Relaxed structures: Ca3Ni2Ga3

One point defect at a time was put into Ca3Ni2Ga3: Ca vacancy (14-fold site); Ga-on-Ni antisite. The perfect cell has 32 atoms. Its lattice was held, and the atoms relaxed.

Ca3Ni2Ga3 (P-1), relaxed in r2SCAN:
{"group": "P-1", "cell": {"a": 4.099, "b": 5.12, "c": 8.343, "alpha": 98.74, "beta": 104.22, "gamma": 90.0}, "sites": [["Ca", "1a", 0, 0, 0], ["Ca", "2i", 0.1561, 0.5669, 0.3116], ["Ga", "1e", 0.5, 0.5, 0], ["Ga", "2i", 0.3534, 0.9306, 0.7065], ["Ni", "2i", 0.2187, 0.0801, 0.4379]]}

Ca3Ni2Ga3 (P-1), relaxed in PBEsol:
{"group": "P-1", "cell": {"a": 4.078, "b": 5.068, "c": 8.246, "alpha": 98.94, "beta": 104.32, "gamma": 90.0}, "sites": [["Ca", "1a", 0, 0, 0], ["Ca", "2i", 0.1571, 0.5687, 0.3136], ["Ga", "1e", 0.5, 0.5, 0], ["Ga", "2i", 0.3553, 0.9302, 0.7103], ["Ni", "2i", 0.2193, 0.0838, 0.439]]}

Ca3Ni2Ga3 (P-1), relaxed in r2SCAN+rVV10:
{"group": "P-1", "cell": {"a": 4.082, "b": 5.09, "c": 8.305, "alpha": 98.79, "beta": 104.23, "gamma": 90.0}, "sites": [["Ca", "1a", 0, 0, 0], ["Ca", "2i", 0.1562, 0.5671, 0.3118], ["Ga", "1e", 0.5, 0.5, 0], ["Ga", "2i", 0.354, 0.9305, 0.7077], ["Ni", "2i", 0.219, 0.0813, 0.4384]]}

A neutral Ca vacancy (14-fold site) in Ca3Ni2Ga3 (P-1), 32-atom cell, relaxed in r2SCAN:
{"group": "P-1", "cell": {"a": 9.102, "b": 9.666, "c": 9.666, "alpha": 116.03, "beta": 91.9, "gamma": 114.53}, "sites": [["Ca", "1g", 0, 0.5, 0.5], ["Ca", "2i", 0.0039, 0.7964, 0.2112], ["Ca", "2i", 0.2749, 0.9051, 0.8412], ["Ca", "2i", 0.2884, 0.3817, 0.3132], ["Ca", "2i", 0.3151, 0.6663, 0.083], ["Ca", "2i", 0.3236, 0.163, 0.5813], ["Ga", "2i", 0.0024, 0.1642, 0.4476], ["Ga", "2i", 0.0072, 0.4493, 0.1647], ["Ga", "2i", 0.2541, 0.4913, 0.6914], ["Ga", "2i", 0.2646, 0.7688, 0.4333], ["Ga", "2i", 0.3234, 0.277, 0.9614], ["Ga", "2i", 0.3495, 0.0481, 0.207], ["Ni", "2i", 0.3909, 0.7118, 0.6106], ["Ni", "2i", 0.4244, 0.4688, 0.8663], ["Ni", "2i", 0.4626, 0.9945, 0.3796], ["Ni", "2i", 0.4822, 0.2601, 0.141]]}

A neutral Ca vacancy (14-fold site) in Ca3Ni2Ga3 (P-1), 32-atom cell, relaxed in PBEsol:
{"group": "P-1", "cell": {"a": 8.983, "b": 9.602, "c": 9.602, "alpha": 116.28, "beta": 91.7, "gamma": 114.54}, "sites": [["Ca", "1g", 0, 0.5, 0.5], ["Ca", "2i", 0.0036, 0.7904, 0.2162], ["Ca", "2i", 0.2781, 0.9049, 0.8394], ["Ca", "2i", 0.2932, 0.3842, 0.3147], ["Ca", "2i", 0.316, 0.6654, 0.0827], ["Ca", "2i", 0.3251, 0.1636, 0.5805], ["Ga", "2i", 0.0014, 0.1584, 0.4395], ["Ga", "2i", 0.0064, 0.441, 0.1602], ["Ga", "2i", 0.2551, 0.4914, 0.6904], ["Ga", "2i", 0.2656, 0.7673, 0.4329], ["Ga", "2i", 0.3164, 0.2726, 0.9583], ["Ga", "2i", 0.3405, 0.0424, 0.2031], ["Ni", "2i", 0.396, 0.7124, 0.6109], ["Ni", "2i", 0.4276, 0.4698, 0.8661], ["Ni", "2i", 0.462, 0.992, 0.3768], ["Ni", "2i", 0.481, 0.2552, 0.1362]]}

A neutral Ca vacancy (14-fold site) in Ca3Ni2Ga3 (P-1), 32-atom cell, relaxed in r2SCAN+rVV10:
{"group": "P-1", "cell": {"a": 9.053, "b": 9.621, "c": 9.621, "alpha": 116.12, "beta": 91.83, "gamma": 114.49}, "sites": [["Ca", "1g", 0, 0.5, 0.5], ["Ca", "2i", 0.0043, 0.7957, 0.2119], ["Ca", "2i", 0.2743, 0.9046, 0.8406], ["Ca", "2i", 0.2885, 0.3814, 0.3132], ["Ca", "2i", 0.3153, 0.6662, 0.0828], ["Ca", "2i", 0.324, 0.1634, 0.5811], ["Ga", "2i", 0.0022, 0.1623, 0.4455], ["Ga", "2i", 0.0074, 0.4478, 0.1638], ["Ga", "2i", 0.2538, 0.491, 0.6913], ["Ga", "2i", 0.2646, 0.7679, 0.4326], ["Ga", "2i", 0.3214, 0.276, 0.9607], ["Ga", "2i", 0.3475, 0.0468, 0.206], ["Ni", "2i", 0.3922, 0.7118, 0.6106], ["Ni", "2i", 0.4255, 0.469, 0.8662], ["Ni", "2i", 0.4628, 0.994, 0.379], ["Ni", "2i", 0.4821, 0.2591, 0.1399]]}

A neutral Ga-on-Ni antisite in Ca3Ni2Ga3 (P-1), 32-atom cell, relaxed in r2SCAN:
32
Lattice="7.2685 -2.0497 5.08 0.8185 -8.1989 -5.0545 0.8185 8.1989 -5.0545" pbc="T T T"
Ca 3.597 0.029 -7.143
Ga 6.568 0.013 -5.461
Ni 5.461 -2.057 -5.449
Ga 3.079 -6.084 -4.989
Ca 8.845 -2.027 -4.945
Ni 4.304 -4.111 -4.681
Ga 3.162 -2.067 -4.702
Ga 3.128 2.051 -4.685
Ni 4.272 4.104 -4.685
Ni 4.303 -0.004 -4.642
Ca 5.984 -2.12 -2.865
Ca 6.014 2.131 -2.863
Ca 6.078 -6.144 -2.826
Ga 8.47 -4.088 -2.424
Ga 0.455 -2.054 -2.324
Ca 2.892 -0.021 -2.252
Ga 8.355 -0.011 -2.341
Ga 0.506 2.061 -2.327
Ca 2.867 -4.214 -2.228
Ca 2.91 4.215 -2.22
Ga 5.9 -0.012 -0.608
Ni 4.604 -6.141 -0.394
Ga 5.721 -4.077 -0.385
Ni 4.604 -2.016 -0.409
Ni 4.643 2.009 -0.417
Ga 5.775 4.072 -0.33
Ca 8.051 -6.106 0.093
Ga 2.234 -2.102 0.134
Ca 8.068 -2.094 0.1
Ca 8.072 2.026 0.103
Ga 3.637 0.004 0.574
Ca 5.282 -2.058 2.231

A neutral Ga-on-Ni antisite in Ca3Ni2Ga3 (P-1), 32-atom cell, relaxed in PBEsol:
32
Lattice="7.1709 -2.0388 5.0107 0.8187 -8.1553 -5.0016 0.8187 8.1553 -5.0016" pbc="T T T"
Ca 3.577 0.024 -7.063
Ga 6.529 0.013 -5.466
Ni 5.398 -2.045 -5.425
Ga 3.025 -6.053 -4.896
Ca 8.749 -2.013 -4.915
Ni 4.274 -4.088 -4.612
Ga 3.104 -2.054 -4.643
Ni 4.278 -0.003 -4.577
Ga 3.069 2.037 -4.644
Ni 4.238 4.082 -4.615
Ca 5.912 -2.095 -2.859
Ca 5.934 2.104 -2.859
Ca 5.996 -6.078 -2.823
Ga 8.38 -4.066 -2.425
Ga 0.449 -2.047 -2.32
Ga 8.285 -0.008 -2.335
Ga 0.464 2.048 -2.324
Ca 2.853 -4.176 -2.192
Ca 2.865 -0.011 -2.21
Ca 2.882 4.17 -2.183
Ga 5.861 -0.013 -0.609
Ni 4.543 -6.108 -0.425
Ga 5.687 -4.055 -0.391
Ni 4.538 -2.005 -0.436
Ni 4.578 1.999 -0.442
Ga 5.74 4.05 -0.346
Ca 7.952 -6.074 0.073
Ca 7.973 -2.084 0.083
Ca 7.975 2.015 0.082
Ga 2.18 -2.087 0.168
Ga 3.61 0.004 0.593
Ca 5.195 -2.082 2.179

A neutral Ga-on-Ni antisite in Ca3Ni2Ga3 (P-1), 32-atom cell, relaxed in r2SCAN+rVV10:
32
Lattice="7.2337 -2.0412 5.0465 0.8164 -8.1649 -5.0238 0.8164 8.1649 -5.0238" pbc="T T T"
Ca 3.581 0.03 -7.101
Ni 5.432 -2.048 -5.426
Ga 6.55 0.013 -5.437
Ga 3.059 -6.062 -4.947
Ca 8.808 -2.019 -4.918
Ga 3.138 -2.058 -4.672
Ga 3.106 2.042 -4.655
Ni 4.26 4.087 -4.65
Ni 4.289 -4.094 -4.647
Ni 4.291 -0.003 -4.609
Ca 5.958 -2.108 -2.854
Ca 5.987 2.121 -2.851
Ca 6.051 -6.115 -2.814
Ga 8.431 -4.072 -2.408
Ga 0.454 -2.047 -2.317
Ga 8.322 -0.009 -2.333
Ga 0.498 2.051 -2.32
Ca 2.858 -4.194 -2.213
Ca 2.88 -0.019 -2.235
Ca 2.897 4.194 -2.205
Ga 5.879 -0.011 -0.604
Ni 4.58 -6.116 -0.401
Ga 5.708 -4.061 -0.387
Ni 4.581 -2.009 -0.416
Ni 4.618 2.002 -0.422
Ga 5.758 4.055 -0.333
Ca 8.014 -6.083 0.092
Ga 2.218 -2.091 0.142
Ca 8.03 -2.083 0.099
Ca 8.036 2.018 0.101
Ga 3.623 0.004 0.578
Ca 5.256 -2.056 2.211
